Relaxed structures from a DFT study of Ga on Pb's site in Pb2ZrTiO6 (R3m)

They can include metastable forms and reference structures, such as a clean host or a free molecule. Learned potentials proposed many of the starting structures, and made any amorphous part.

A periodic cell (GaO36Pb11Ti6Zr6, charge -1), relaxed in r2SCAN:
60
Lattice="5.7339 -6.621 -4.7477 -2.867 8.2762 -4.7477 5.7339 6.621 4.7477" pbc="T T T"
Ga 2.97 1.693 -9.278
O 4.227 2.389 -7.645
Ti 2.823 1.662 -6.207
O 5.716 -1.632 -5.341
O 4.366 0.877 -5.304
O 2.953 3.313 -5.268
O 1.434 5.807 -5.292
O 4.269 5.801 -5.318
O 7.058 5.72 -5.244
Pb 5.703 3.381 -4.815
Zr 5.687 0.023 -3.875
Zr 2.834 4.954 -3.89
Zr 8.585 5.043 -3.932
O 7.158 -0.975 -2.888
O 4.21 -0.93 -2.883
O 7.176 4.026 -2.87
O 4.457 4.176 -2.873
O 3.028 6.734 -2.872
O 4.204 9.172 -2.904
O 5.76 1.75 -2.823
O 1.356 4.107 -2.848
O 8.71 6.679 -2.774
O 1.491 9 -2.825
O 7.262 9.017 -2.78
Pb 5.904 -3.218 -2.471
Pb 2.6 1.546 -2.484
Pb 8.51 1.865 -2.488
Pb -0.152 6.683 -2.457
Pb 5.612 6.542 -2.435
Ti 2.9 -1.66 -1.5
Ti 8.657 -1.643 -1.504
Ti -0.014 3.34 -1.512
Ti 5.688 3.283 -1.494
Ti 2.833 8.254 -1.502
O 2.878 0.002 -0.591
O 9.982 2.568 -0.582
O 5.775 4.995 -0.57
O 4.365 7.495 -0.569
O 2.919 9.914 -0.574
O 4.359 12.332 -0.571
O 8.435 -0.01 -0.549
O 4.322 2.54 -0.491
O 7.157 2.518 -0.548
O 1.438 2.562 -0.55
O 1.508 7.414 -0.508
O 7.239 7.456 -0.453
Pb 5.881 -0.027 -0.082
Pb 8.53 4.935 -0.073
Pb 5.655 9.906 -0.073
Pb 2.752 4.909 -0.05
Zr 8.729 1.602 0.831
Zr 2.895 1.619 0.853
Zr 5.662 6.579 0.911
O 8.501 3.384 1.85
O 4.371 10.662 1.827
O 2.749 3.361 1.899
O 4.134 5.708 1.881
O 7.26 5.776 1.871
O 5.814 8.372 1.875
Pb 5.986 3.164 2.226

A periodic cell (GaO36Pb11Ti6Zr6, charge +1), relaxed in r2SCAN:
60
Lattice="5.7339 -6.621 -4.7477 -2.867 8.2762 -4.7477 5.7339 6.621 4.7477" pbc="T T T"
O 3.179 0.336 -7.989
O 1.866 2.505 -7.909
O 4.434 2.56 -7.374
Ti 2.861 1.669 -6.192
O 4.237 0.68 -5.35
O 7.073 5.689 -5.292
O 4.248 5.779 -5.329
O 5.76 -1.78 -5.167
O 2.838 3.233 -5.201
O 1.314 5.785 -5.156
Pb 5.728 3.418 -4.824
Ga -2.249 8.631 -4.193
Zr 8.588 5.05 -3.98
Zr 2.802 4.924 -3.86
Zr 5.619 0.005 -3.845
O 5.773 1.799 -2.911
O 4.496 4.205 -2.909
O -1.213 4.287 -2.889
O 2.987 6.718 -2.874
O 7.156 -0.851 -2.841
O 7.237 4.123 -2.781
O 1.635 9.111 -2.817
O 4.371 9.11 -2.79
O 4.177 -0.807 -2.674
Pb 8.387 1.731 -2.57
O 1.554 3.981 -2.566
Pb 5.961 -3.208 -2.536
Pb 5.563 6.519 -2.504
Pb -0.082 6.607 -2.53
Pb 2.517 1.644 -2.439
Ti 2.861 -1.674 -1.466
Ti 8.673 -1.64 -1.528
Ti -0.133 3.317 -1.527
Ti 5.681 3.293 -1.521
Ti 2.844 8.254 -1.486
O 4.167 2.494 -0.654
O 9.814 2.594 -0.73
O 7.179 7.417 -0.666
O 4.309 12.179 -0.713
O 4.305 7.374 -0.583
O 8.457 -0.037 -0.532
O 7.045 2.427 -0.518
O 5.744 4.93 -0.534
O 1.468 7.394 -0.538
O 1.054 2.036 -0.385
O 2.964 9.836 -0.429
O 2.426 -0.162 -0.273
Pb 5.558 9.909 -0.161
Pb 5.997 -0.088 -0.105
Pb 8.474 4.93 -0.088
Pb 2.712 5.099 -0.114
Zr 8.742 1.607 0.795
Zr 3.065 1.709 0.911
Zr 5.658 6.593 0.885
O 8.577 3.404 1.819
O 2.736 3.454 1.824
O 5.733 8.421 1.787
O 7.204 5.744 1.884
O 4.152 5.772 1.923
Pb 6.049 3.231 2.115

A periodic cell (GaO36Pb11Ti6Zr6, atomic moments summing to 0.7 μB), relaxed in r2SCAN:
60
Lattice="5.7339 -6.621 -4.7477 -2.867 8.2762 -4.7477 5.7339 6.621 4.7477" pbc="T T T"
Ga 2.954 1.675 -8.884
O 4.207 2.43 -7.652
Ti 2.847 1.657 -6.115
O 5.719 -1.646 -5.322
O 4.335 0.827 -5.323
O 2.904 3.295 -5.253
O 7.087 5.739 -5.254
O 1.43 5.815 -5.277
O 4.278 5.775 -5.325
Pb 5.743 3.412 -4.796
Zr 5.701 0.024 -3.858
Zr 2.841 4.961 -3.885
Zr 8.6 5.001 -3.945
O 7.164 -0.958 -2.872
O 4.205 -0.9 -2.862
O 7.173 4.056 -2.855
O 4.458 4.179 -2.869
O 3.006 6.73 -2.866
O 8.708 6.77 -2.922
O 7.329 8.995 -2.908
O 4.218 9.154 -2.873
O 5.764 1.763 -2.843
O 1.357 4.13 -2.829
O 1.496 9.003 -2.829
Pb 5.923 -3.186 -2.498
Pb 2.609 1.531 -2.468
Pb 8.522 1.834 -2.491
Pb 5.596 6.534 -2.456
Pb -0.027 6.608 -2.45
Ti 2.894 -1.655 -1.491
Ti 8.665 -1.636 -1.496
Ti -0.007 3.311 -1.494
Ti 5.696 3.292 -1.504
Ti 2.844 8.262 -1.504
O 2.838 -0.003 -0.574
O 7.161 2.501 -0.557
O 9.988 2.528 -0.59
O 5.757 4.985 -0.559
O 4.342 7.478 -0.561
O 2.887 9.914 -0.56
O 4.341 12.325 -0.596
O 8.456 -0.018 -0.545
O 1.434 2.534 -0.546
O 4.32 2.52 -0.514
O 1.481 7.404 -0.542
O 7.218 7.442 -0.491
Pb 5.88 -0.026 -0.071
Pb 2.759 4.919 -0.042
Pb 8.541 4.939 -0.042
Pb 5.674 9.918 -0.04
Zr 2.929 1.635 0.842
Zr 8.678 1.625 0.822
Zr 5.664 6.585 0.913
O 8.524 3.391 1.849
O 4.378 10.685 1.845
O 2.771 3.368 1.891
O 4.148 5.722 1.898
O 7.249 5.766 1.871
O 5.815 8.378 1.871
Pb 5.971 3.208 2.221

A periodic cell (GaO36Pb11Ti6Zr6, charge -1), relaxed in r2SCAN:
60
Lattice="5.7339 -6.621 -4.7477 -2.867 8.2762 -4.7477 5.7339 6.621 4.7477" pbc="T T T"
O 4.165 2.502 -7.659
Ti 2.884 1.667 -6.26
O 4.355 0.881 -5.361
O 5.745 -1.665 -5.294
O 2.82 3.325 -5.349
O 1.423 5.791 -5.296
O 4.294 5.789 -5.322
O 7.147 5.823 -5.309
Pb 0.072 3.334 -4.8
Pb 5.825 3.335 -4.8
Zr 5.63 0.028 -3.873
Zr 2.909 4.928 -3.886
Zr 8.659 4.975 -3.898
O 4.197 -0.951 -2.852
O 7.18 -0.886 -2.903
O 5.903 1.779 -2.882
O 1.347 4.099 -2.881
O 7.089 4.183 -2.888
O 2.848 6.707 -2.898
O 8.625 6.732 -2.895
O 7.204 8.987 -2.866
O 4.133 9.106 -2.897
O 4.42 4.099 -2.849
O 1.416 8.965 -2.84
Pb 5.831 -3.266 -2.472
Pb 8.507 1.655 -2.475
Pb 5.857 6.535 -2.461
Pb 0.105 6.711 -2.471
Ga 2.586 1.843 -2.413
Ti 8.635 -1.665 -1.534
Ti 2.905 -1.619 -1.501
Ti -0.032 3.333 -1.507
Ti 5.693 3.29 -1.508
Ti 2.896 8.271 -1.507
O 8.507 0.008 -0.603
O 1.468 2.48 -0.635
O 7.228 2.559 -0.587
O 5.779 4.971 -0.576
O 1.475 7.376 -0.554
O 7.191 7.41 -0.585
O 4.307 7.452 -0.581
O 4.316 12.332 -0.583
O 2.787 -0.077 -0.478
O 4.4 2.462 -0.475
O 10.082 2.452 -0.52
O 2.798 9.898 -0.544
Pb 0.067 0.039 -0.056
Pb 8.502 4.898 -0.057
Pb 2.766 5.056 -0.061
Pb 5.746 -0.041 -0.049
Zr 2.893 1.679 0.822
Zr 8.62 1.615 0.85
Zr 5.739 6.636 0.866
O 2.778 3.415 1.871
O 8.525 3.36 1.865
O 7.161 5.626 1.891
O 4.166 5.769 1.851
O 5.749 8.375 1.868
O 4.373 10.675 1.901
Pb 5.913 3.343 2.245

A periodic cell (GaO36Pb11Ti6Zr6, charge +1), relaxed in r2SCAN:
60
Lattice="5.7339 -6.621 -4.7477 -2.867 8.2762 -4.7477 5.7339 6.621 4.7477" pbc="T T T"
O 4.1 2.575 -7.589
Ti 2.882 1.648 -6.222
O 4.356 0.812 -5.377
O 1.469 5.7 -5.355
O 4.389 5.611 -5.299
O 7.188 5.833 -5.328
O 5.673 -1.8 -5.142
Pb 0.133 3.458 -5.02
Pb 5.902 3.323 -4.936
O 2.613 2.974 -4.849
Zr 2.925 5.105 -3.97
Zr 5.664 0.059 -3.891
Zr 8.646 4.923 -3.895
O 0.597 1.784 -3.011
O 5.924 1.776 -2.878
O 1.245 4.302 -2.877
O 6.893 4.28 -2.927
O 8.599 6.717 -2.944
O 4.09 9.207 -2.872
O 4.194 -0.867 -2.813
O 7.144 -0.923 -2.824
O 2.93 6.72 -2.831
O 1.342 8.932 -2.81
Ga 2.287 2.669 -2.699
O 3.921 3.698 -2.656
O 7.117 8.99 -2.666
Pb 5.778 -3.054 -2.623
Pb 0.142 6.819 -2.571
Pb 8.45 1.547 -2.505
Pb 5.982 6.582 -2.548
Ti 8.683 -1.664 -1.55
Ti 2.861 -1.596 -1.553
Ti 5.68 3.255 -1.489
Ti -0.11 3.378 -1.504
Ti 2.93 8.265 -1.492
O 1.73 2.588 -0.837
O 7.268 2.573 -0.615
O 5.598 4.917 -0.55
O 7.265 7.128 -0.647
O 4.341 12.24 -0.563
O 8.476 -0.041 -0.534
O 10.244 2.264 -0.508
O 1.488 7.326 -0.546
O 4.343 7.581 -0.492
O 2.653 9.889 -0.508
O 2.724 -0.172 -0.388
O 4.558 2.285 -0.357
Pb 0.115 -0.048 -0.091
Pb 5.746 0.152 -0.085
Pb 8.537 4.943 -0.089
Pb 2.851 5.06 -0.114
Zr 2.866 1.693 0.782
Zr 5.786 6.637 0.831
Zr 8.662 1.614 0.859
O 2.881 3.44 1.823
O 8.641 3.359 1.85
O 7.169 5.571 1.911
O 4.194 5.895 1.916
O 4.261 10.525 2.002
Pb 5.854 3.309 2.2

A periodic cell (GaO36Pb11Ti6Zr6, atomic moments summing to 0.7 μB), relaxed in r2SCAN:
60
Lattice="5.7339 -6.621 -4.7477 -2.867 8.2762 -4.7477 5.7339 6.621 4.7477" pbc="T T T"
O 4.181 2.49 -7.653
Ti 2.876 1.665 -6.249
O 4.365 0.89 -5.358
O 2.811 3.313 -5.334
O 1.361 5.699 -5.271
O 4.266 5.794 -5.35
O 7.125 5.804 -5.277
O 5.788 -1.683 -5.244
Pb 0.118 3.5 -4.938
Pb 5.857 3.323 -4.831
Zr 5.589 0.015 -3.886
Zr 2.971 4.986 -3.9
Zr 8.663 4.959 -3.898
O 7.219 -0.785 -2.908
O 5.9 1.777 -2.888
O 1.487 3.954 -2.866
O 4.446 4.112 -2.851
O 7.119 4.168 -2.864
O 2.836 6.718 -2.885
O 8.625 6.722 -2.904
O 4.119 9.123 -2.887
O 4.208 -0.939 -2.8
O 0.225 1.707 -2.83
O 1.392 8.974 -2.832
O 7.195 8.987 -2.836
Pb 5.798 -3.297 -2.467
Pb 8.364 1.534 -2.524
Pb 5.912 6.542 -2.478
Pb 0.082 6.87 -2.537
Ga 2.105 2.122 -2.436
Ti 8.653 -1.679 -1.537
Ti 2.883 -1.594 -1.518
Ti 5.676 3.285 -1.521
Ti -0.154 3.395 -1.484
Ti 2.914 8.265 -1.491
O 8.491 -0.012 -0.579
O 1.482 2.481 -0.639
O 7.211 2.519 -0.585
O 5.825 4.957 -0.556
O 4.312 7.448 -0.555
O 7.23 7.371 -0.565
O 4.312 12.297 -0.596
O 4.415 2.448 -0.47
O 10.095 2.457 -0.491
O 1.474 7.403 -0.548
O 2.781 9.899 -0.539
O 2.763 -0.113 -0.426
Pb 0.079 0.017 -0.057
Pb 5.755 0.024 -0.057
Pb 8.42 4.888 -0.077
Pb 2.71 5.075 -0.083
Zr 8.617 1.604 0.837
Zr 2.895 1.714 0.799
Zr 5.709 6.61 0.852
O 8.516 3.342 1.869
O 2.746 3.44 1.86
O 7.18 5.628 1.891
O 4.185 5.771 1.889
O 4.454 10.678 1.883
Pb 5.924 3.299 2.232

A periodic cell (GaO36Pb11Ti6Zr6, charge +1), relaxed in r2SCAN:
60
Lattice="5.7339 -6.621 -4.7477 -2.867 8.2762 -4.7477 5.7339 6.621 4.7477" pbc="T T T"
O 4.128 2.418 -7.794
Ti 2.846 1.67 -6.257
O 2.977 3.319 -5.36
O 5.806 -1.621 -5.336
O 4.357 0.902 -5.333
O 7.061 5.71 -5.268
O 1.339 5.805 -5.258
O 4.238 5.855 -5.322
Pb 5.65 3.236 -4.836
Ga -1.777 7.641 -4.29
Zr 5.671 0.012 -3.9
Zr 8.533 4.877 -3.889
Zr 2.909 4.976 -3.915
O 8.66 6.759 -2.976
O 7.207 -0.892 -2.896
O 5.862 1.734 -2.867
O 4.391 4.021 -2.884
O 1.375 4.124 -2.888
O 4.225 8.972 -2.921
O 4.176 -0.857 -2.816
O 7.129 4.076 -2.763
O 2.841 6.675 -2.82
O 1.493 9.05 -2.808
O 7.103 8.986 -2.666
Pb 5.961 -3.296 -2.552
Pb 8.392 1.646 -2.454
Pb 2.666 1.728 -2.472
Pb 5.737 6.814 -2.491
Pb 0.324 6.486 -2.42
Ti 2.974 -1.72 -1.648
Ti 8.653 -1.638 -1.473
Ti -0.041 3.271 -1.484
Ti 5.697 3.333 -1.501
Ti 2.899 8.334 -1.541
O 8.49 0.011 -0.551
O 4.316 2.408 -0.564
O 1.496 2.628 -0.572
O 4.378 7.499 -0.578
O 2.973 9.958 -0.572
O 2.579 -0.007 -0.533
O 7.153 2.474 -0.53
O 10.059 2.541 -0.471
O 5.748 4.929 -0.525
O 7.28 7.321 -0.537
O 1.517 7.423 -0.534
O 4.151 12.636 -0.512
Pb 8.363 5.031 -0.19
Pb 5.898 0.037 -0.102
Pb 2.729 5.01 -0.091
Pb 5.719 9.972 -0.032
Zr 2.965 1.707 0.843
Zr 8.715 1.639 0.866
Zr 5.659 6.633 0.892
O 7.191 5.661 1.806
O 2.714 3.361 1.938
O 4.205 5.684 1.919
O 5.842 8.379 1.904
O 4.384 10.7 1.876
O 8.451 3.341 2.016
Pb 5.827 3.494 2.241

A periodic cell (GaO36Pb11Ti6Zr6, charge +1), relaxed in r2SCAN:
60
Lattice="5.7339 -6.621 -4.7477 -2.867 8.2762 -4.7477 5.7339 6.621 4.7477" pbc="T T T"
O 4.405 2.162 -7.595
Ti 2.889 1.638 -6.178
O 2.848 3.377 -5.406
O 4.077 5.966 -5.343
O 5.74 -1.719 -5.245
Pb 2.991 -1.576 -5.132
O 4.111 0.819 -5.059
O 6.856 5.711 -5.119
O 1.035 5.765 -4.974
Pb 5.791 3.476 -4.868
Ga -2.41 8.516 -4.398
Zr 5.822 0.064 -3.946
Zr 2.831 4.989 -3.929
Zr 8.581 5.153 -3.94
O 7.542 8.94 -3.314
O 4.412 4.162 -2.959
O 1.619 -0.792 -2.867
O 7.257 -0.842 -2.905
O -1.252 4.338 -2.948
O 7.172 3.966 -2.822
O 2.735 6.723 -2.783
O 4.41 8.946 -2.83
O 1.69 9.296 -2.848
O 4.374 -1.036 -2.732
O 5.588 1.682 -2.684
O 1.479 3.931 -2.658
Pb 0.08 6.517 -2.745
Pb 5.957 -3.159 -2.611
Pb 8.72 1.695 -2.619
Pb 3.074 1.76 -2.537
Pb 5.8 6.678 -2.509
O 8.384 6.511 -2.423
Ti 8.652 -1.573 -1.556
Ti 2.987 -1.48 -1.604
Ti 0.007 3.275 -1.543
Ti 5.801 3.357 -1.537
Ti 2.909 8.301 -1.526
O 8.498 0.086 -0.659
O 9.78 2.722 -0.669
O 3.116 0.125 -0.599
O 4.114 2.779 -0.561
O 5.75 5.063 -0.599
O 3.093 10.124 -0.604
O 4.18 7.427 -0.465
O 1.404 7.689 -0.486
O 7.006 7.713 -0.539
O 1.004 1.963 -0.388
O 6.958 2.527 -0.315
Pb 5.957 0.018 -0.198
Pb 3.029 5.064 -0.179
Pb 5.696 9.953 -0.184
O 3.788 13.395 -0.191
Zr 8.714 1.693 0.82
Zr 3.017 1.681 0.855
Zr 5.807 6.644 0.902
O 2.648 3.37 1.934
O 4.257 5.657 1.907
O 5.465 8.402 1.892
Pb 5.968 3.215 2.051
O 8.444 3.276 2.15

A periodic cell (GaO36Pb11Ti6Zr6, atomic moments summing to 0.7 μB), relaxed in r2SCAN:
60
Lattice="5.7339 -6.621 -4.7477 -2.867 8.2762 -4.7477 5.7339 6.621 4.7477" pbc="T T T"
Ga 2.886 1.647 -8.924
O 3.015 0.129 -7.673
O 4.124 2.501 -7.667
Ti 2.864 1.637 -6.142
O 5.62 -1.666 -5.334
O 4.344 0.901 -5.3
O 2.771 3.282 -5.293
O 4.367 5.672 -5.319
O 7.196 5.818 -5.329
O 1.505 5.874 -5.332
Pb 5.747 3.352 -4.803
Zr 5.764 -0.006 -3.891
Zr 2.866 4.954 -3.892
Zr 8.593 4.964 -3.917
O 7.169 -1.044 -2.875
O 4.177 -0.798 -2.892
O 5.842 1.737 -2.872
O 4.328 3.985 -2.872
O 1.268 4.221 -2.88
O 7.037 4.174 -2.873
O 3.006 6.706 -2.877
O 7.234 8.888 -2.926
O 1.479 8.954 -2.87
O 4.202 9.129 -2.869
Pb 5.761 -3.232 -2.479
Pb 8.655 1.681 -2.457
Pb 0.032 6.526 -2.455
Pb 2.917 1.611 -2.443
Pb 5.663 6.621 -2.44
Ti 2.856 -1.666 -1.51
Ti 8.629 -1.649 -1.506
Ti 0.028 3.255 -1.505
Ti 5.75 3.308 -1.514
Ti 2.869 8.265 -1.511
O 2.821 -0.017 -0.589
O 8.445 -0.017 -0.589
O 4.364 2.378 -0.573
O 10.074 2.417 -0.578
O 1.513 2.598 -0.576
O 7.216 2.566 -0.558
O 5.617 4.953 -0.562
O 1.507 7.339 -0.572
O 4.359 7.521 -0.561
O 2.782 9.911 -0.565
O 4.399 12.26 -0.57
O 7.225 7.334 -0.545
Pb 5.754 -0.002 -0.069
Pb 2.878 4.923 -0.064
Pb 8.647 4.919 -0.06
Pb 5.691 9.948 -0.067
Zr 2.88 1.624 0.846
Zr 8.619 1.635 0.834
Zr 5.74 6.6 0.911
O 2.991 3.372 1.853
O 8.748 3.381 1.854
O 7.205 5.598 1.869
O 4.144 5.819 1.869
O 5.84 8.385 1.86
O 4.307 10.61 1.857
Pb 5.73 3.317 2.281

A periodic cell (GaO36Pb11Ti6Zr6, atomic moments summing to 0.7 μB), relaxed in r2SCAN:
60
Lattice="5.7339 -6.621 -4.7477 -2.867 8.2762 -4.7477 5.7339 6.621 4.7477" pbc="T T T"
O 4.234 2.513 -7.42
Ti 2.89 1.631 -6.29
O 5.65 -1.644 -5.315
O 4.206 0.796 -5.273
O 2.657 3.29 -5.325
O 1.494 5.866 -5.343
O 7.301 6.004 -5.321
O 4.421 5.71 -5.244
Pb 5.77 3.252 -4.853
Pb 3.023 -1.647 -4.848
Pb 0.039 3.315 -4.83
Ga 7.874 7.882 -4.586
Zr 5.79 -0.034 -3.881
Zr 8.617 4.929 -3.898
Zr 2.857 4.957 -3.925
O 8.52 6.771 -2.976
O 7.241 9.006 -2.997
O 3.038 -3.265 -2.855
O 4.211 -0.848 -2.896
O 5.674 1.75 -2.887
O 1.243 4.177 -2.906
O 6.97 4.189 -2.898
O 2.807 6.696 -2.855
O 1.455 9.006 -2.926
O 7.243 -0.903 -2.78
O 4.245 3.988 -2.839
O 4.173 9.088 -2.823
Pb 5.508 -3.443 -2.544
Pb 8.874 1.578 -2.498
Pb 3.015 1.7 -2.474
Pb 0.115 6.59 -2.481
Pb 5.696 6.545 -2.406
Ti 8.519 -1.723 -1.586
Ti 2.806 -1.659 -1.504
Ti 0.022 3.29 -1.493
Ti 5.764 3.275 -1.534
Ti 2.863 8.284 -1.534
O 2.938 -0.018 -0.553
O 4.329 2.424 -0.566
O 7.159 2.502 -0.569
O 10.028 2.544 -0.55
O 1.483 2.588 -0.56
O 5.576 4.955 -0.574
O 7.112 7.388 -0.62
O 1.369 7.455 -0.586
O 2.673 9.955 -0.582
O 8.81 -0.024 -0.538
O 4.228 7.473 -0.538
O 4.414 12.261 -0.54
Pb 5.511 -0.002 -0.104
Pb 3.035 4.942 -0.14
Zr 8.499 1.656 0.828
Zr 2.724 1.601 0.852
Zr 5.824 6.607 0.886
O 4.195 5.805 1.803
O 3.046 3.392 1.908
O 7.24 5.619 1.891
O 5.688 8.375 1.877
O 4.288 10.655 1.909
Pb 5.618 3.33 2.26

A periodic cell (GaO36Pb11Ti6Zr6, charge -1), relaxed in r2SCAN:
60
Lattice="5.7339 -6.621 -4.7477 -2.867 8.2762 -4.7477 5.7339 6.621 4.7477" pbc="T T T"
Ga 2.87 1.651 -9.268
O 4.2 2.429 -7.577
Ti 2.859 1.648 -6.224
O 5.719 -1.637 -5.342
O 4.302 0.829 -5.293
O 2.859 3.315 -5.298
O 7.114 5.704 -5.331
O 1.441 5.782 -5.328
O 4.302 5.765 -5.328
Pb 5.752 3.346 -4.792
Zr 5.735 -0.001 -3.873
Zr 2.869 4.968 -3.877
Zr 8.596 5.017 -3.888
O 4.221 -0.897 -2.881
O 7.229 -0.925 -2.885
O 1.331 4.122 -2.879
O 4.384 4.084 -2.862
O 7.103 4.077 -2.865
O 2.882 6.732 -2.879
O 1.51 9.063 -2.867
O 4.226 9.073 -2.865
O 5.734 1.746 -2.849
O 8.609 6.722 -2.824
O 7.246 9.02 -2.826
Pb 5.779 -3.308 -2.44
Pb 2.893 1.658 -2.433
Pb 8.601 1.726 -2.444
Pb -0.01 6.616 -2.43
Pb 5.725 6.646 -2.392
Ti 2.871 -1.662 -1.51
Ti 8.612 -1.646 -1.509
Ti 0.006 3.3 -1.511
Ti 5.737 3.315 -1.493
Ti 2.869 8.279 -1.502
O 2.951 -0.001 -0.596
O 8.504 0.002 -0.595
O 4.306 2.492 -0.554
O 7.157 2.493 -0.551
O 1.466 2.554 -0.585
O 9.991 2.557 -0.583
O 5.727 4.978 -0.563
O 1.436 7.448 -0.57
O 4.299 7.448 -0.557
O 2.862 9.922 -0.563
O 4.35 12.326 -0.579
O 7.165 7.432 -0.527
Pb 5.711 9.971 -0.05
Pb 5.747 0.023 -0.044
Pb 2.858 4.923 -0.039
Pb 8.614 4.932 -0.043
Zr 2.829 1.612 0.865
Zr 8.648 1.622 0.862
Zr 5.733 6.621 0.928
O 2.831 3.38 1.856
O 8.616 3.385 1.862
O 4.197 5.701 1.872
O 7.256 5.71 1.877
O 5.716 8.4 1.875
O 4.362 10.719 1.859
Pb 5.757 3.306 2.301

A periodic cell (GaO36Pb11Ti6Zr6, atomic moments summing to 0.7 μB), relaxed in r2SCAN:
60
Lattice="5.7339 -6.621 -4.7477 -2.867 8.2762 -4.7477 5.7339 6.621 4.7477" pbc="T T T"
O 4.147 2.426 -7.748
Ti 2.889 1.649 -6.28
O 5.83 -1.625 -5.335
O 4.367 0.883 -5.326
O 2.974 3.309 -5.348
O 7.066 5.698 -5.266
O 4.24 5.843 -5.326
O 1.339 5.777 -5.242
Pb 5.699 3.27 -4.818
Pb 0.011 3.351 -4.788
Ga -2.153 7.866 -4.568
Zr 5.666 -0.021 -3.897
Zr 8.583 4.927 -3.875
Zr 2.92 4.973 -3.894
O 8.669 6.762 -2.953
O 7.22 -0.879 -2.891
O 5.865 1.723 -2.871
O 4.416 4.03 -2.876
O 1.397 4.097 -2.888
O 4.241 8.984 -2.914
O 4.168 -0.863 -2.811
O 7.157 4.044 -2.787
O 2.843 6.686 -2.832
O 1.496 9.032 -2.807
O 7.11 8.995 -2.662
Pb 5.968 -3.362 -2.522
Pb 2.672 1.697 -2.453
Pb 8.374 1.663 -2.472
Pb 5.779 6.823 -2.481
Pb 0.204 6.555 -2.446
Ti 2.95 -1.699 -1.577
Ti 8.656 -1.646 -1.477
Ti -0.038 3.282 -1.49
Ti 5.692 3.334 -1.494
Ti 2.896 8.319 -1.519
O 4.316 2.422 -0.557
O 1.487 2.607 -0.568
O 4.382 7.484 -0.581
O 2.971 9.949 -0.56
O 2.614 -0.014 -0.531
O 8.482 -0.003 -0.546
O 7.15 2.457 -0.534
O 10.046 2.568 -0.485
O 5.782 4.922 -0.514
O 7.277 7.331 -0.532
O 1.519 7.445 -0.517
O 4.177 12.597 -0.528
Pb 5.912 0.032 -0.086
Pb 2.718 4.971 -0.09
Pb 8.395 5.009 -0.148
Zr 8.723 1.649 0.858
Zr 2.944 1.661 0.851
Zr 5.65 6.632 0.899
O 7.194 5.681 1.818
O 2.708 3.361 1.915
O 4.2 5.663 1.908
O 5.841 8.382 1.896
O 4.422 10.725 1.871
O 8.454 3.364 1.98
Pb 5.849 3.456 2.273

A periodic cell (GaO78Pb25Ti13Zr13, charge -1), relaxed in r2SCAN:
130
Lattice="11.4679 -3.3105 4.7477 8.6009 1.6552 -9.4954 2.867 8.2762 9.4954" pbc="T T T"
Ga 8.609 1.662 -9.222
O 9.933 2.426 -7.601
Ti 8.597 1.657 -6.213
O 7.179 0.823 -5.285
O 10.054 0.844 -5.292
O 12.899 0.817 -5.324
O 15.758 0.847 -5.316
O 8.611 3.321 -5.301
Pb 11.463 3.301 -4.776
Zr 11.479 -0.008 -3.855
Zr 17.257 -0.033 -3.877
Zr 8.603 4.965 -3.863
O 12.988 -0.886 -2.851
O 15.685 -0.842 -2.882
O 5.751 1.742 -2.852
O 17.197 1.74 -2.889
O 11.508 1.766 -2.881
O 7.067 4.099 -2.882
O 10.113 4.087 -2.863
O 12.791 4.149 -2.876
O 18.734 -0.891 -2.832
Pb 14.4 1.592 -2.441
Pb 8.552 1.671 -2.423
Pb 11.554 6.534 -2.435
Ti 14.315 -1.664 -1.491
Ti 5.705 3.316 -1.489
Ti 11.482 3.29 -1.496
Ti 17.199 3.311 -1.503
O 2.96 0.001 -0.588
O 8.592 0.001 -0.57
O 14.342 -0.001 -0.57
O 15.795 2.447 -0.567
O 7.178 2.486 -0.581
O 10.05 2.465 -0.57
O 12.93 2.497 -0.582
O 18.652 2.479 -0.591
O 11.478 4.956 -0.568
O 17.224 4.955 -0.574
O 9.964 7.361 -0.567
O 12.947 7.363 -0.586
O 4.317 2.491 -0.537
Pb 5.698 0.034 -0.035
Pb 11.446 0.004 -0.025
Pb 17.185 0.003 -0.019
Pb 8.63 5.022 -0.041
Pb 14.286 4.993 -0.037
Zr 2.822 1.635 0.869
Zr 8.594 1.679 0.881
Zr 14.335 1.666 0.885
Zr 17.179 6.629 0.871
Zr 11.463 6.683 0.864
O 11.509 -1.535 1.868
O 15.832 0.748 1.889
O 4.369 0.78 1.87
O 7.073 0.798 1.877
O 10.105 0.761 1.857
O 12.795 0.813 1.858
O 2.866 3.395 1.875
O 8.604 3.419 1.888
O 14.316 3.417 1.88
O 20.007 3.414 1.871
O 9.971 5.738 1.865
O 12.961 5.743 1.857
O 18.682 5.727 1.858
O 7.277 5.775 1.856
O 15.659 5.763 1.878
O 11.489 8.385 1.924
Pb 14.245 -1.663 2.319
Pb 8.561 -1.64 2.323
Pb 5.705 3.303 2.309
Pb 17.271 3.338 2.308
Pb 11.502 3.38 2.293
Pb 8.574 8.263 2.332
Pb 14.302 8.274 2.338
Ti 5.722 -0.001 3.248
Ti 11.455 0.012 3.248
Ti 8.606 4.96 3.244
Ti 14.351 4.969 3.251
Ti 20.097 4.971 3.251
O 9.981 -0.741 4.167
O 12.952 -0.74 4.158
O 5.708 1.663 4.17
O 11.447 1.674 4.162
O 17.198 1.665 4.175
O 4.3 4.141 4.171
O 12.887 4.147 4.165
O 18.602 4.147 4.159
O 7.155 4.163 4.169
O 10.038 4.167 4.187
O 15.755 4.152 4.189
O 8.617 6.637 4.157
O 14.302 6.633 4.171
O 19.945 6.629 4.164
Pb 8.652 1.597 4.704
Pb 14.329 1.622 4.713
Pb 5.731 6.6 4.713
Pb 11.471 6.623 4.715
Pb 17.279 6.622 4.707
Zr 5.758 3.29 5.621
Zr 11.476 3.314 5.619
Zr 17.199 3.314 5.622
Zr 8.595 8.276 5.634
O 7.25 2.419 6.641
O 9.956 2.417 6.607
O 12.991 2.426 6.617
O 15.691 2.427 6.63
O 5.699 5.057 6.596
O 11.485 5.057 6.634
O 17.235 5.072 6.625
O 7.104 7.341 6.606
O 4.423 7.417 6.615
O 10.12 7.381 6.624
O 12.824 7.395 6.635
Pb 11.479 0.014 7.08
Pb 8.62 4.987 7.058
Pb 14.32 4.972 7.099
Ti 14.342 1.665 8.002
Ti 5.729 6.63 7.994
Ti 11.473 6.628 8.008
O 12.901 0.83 8.925
O 14.342 3.317 8.941
O 7.174 5.77 8.899
O 10.039 5.778 8.92
O 12.918 5.805 8.944
O 15.773 5.784 8.94
O 18.651 5.802 8.925
Pb 11.419 3.306 9.466
Zr 14.316 4.954 10.436
O 12.767 4.087 11.375
O 8.616 6.728 11.365
